Relaxed structures: VTe2

A uniaxial stress strained a sheet of VTe2 in its plane, at right angles to a shortest lattice vector. Positive strain is tensile. The atoms and the rest of the lattice relaxed, so that the only stress is the imposed one.

A sheet of VTe2, +0.75% uniaxial strain in its plane, at right angles to a shortest lattice vector, spin-polarized, relaxed in PBE (VASP):
3
Lattice="3.145 -1.7995 0 0 3.5989 0 0 0 16.4051" pbc="T T F"
Te 2.093 0 6.475
V 0 0 8.203
Te 1.052 1.799 9.931

A sheet of VTe2, +1.5% uniaxial strain in its plane, at right angles to a shortest lattice vector, spin-polarized, relaxed in PBE (VASP):
3
Lattice="3.1685 -1.7968 0 0 3.5936 0 0 0 16.4051" pbc="T T F"
Te 2.105 0 6.479
V 0 0 8.203
Te 1.064 1.797 9.926

A sheet of VTe2, +2.25% uniaxial strain in its plane, at right angles to a shortest lattice vector, spin-polarized, relaxed in PBE (VASP):
3
Lattice="3.1919 -1.7945 0 0 3.5891 0 0 0 16.4051" pbc="T T F"
Te 2.117 0 6.483
V 0 0 8.203
Te 1.075 1.795 9.922

A sheet of VTe2, +2.25% uniaxial strain in its plane, at right angles to a shortest lattice vector, other dimensions held, spin-polarized, relaxed in PBE (VASP):
3
Lattice="3.1919 -1.8023 0 0 3.6046 0 0 0 16.4051" pbc="T T F"
Te 2.119 0 6.486
V 0 0 8.203
Te 1.073 1.802 9.919
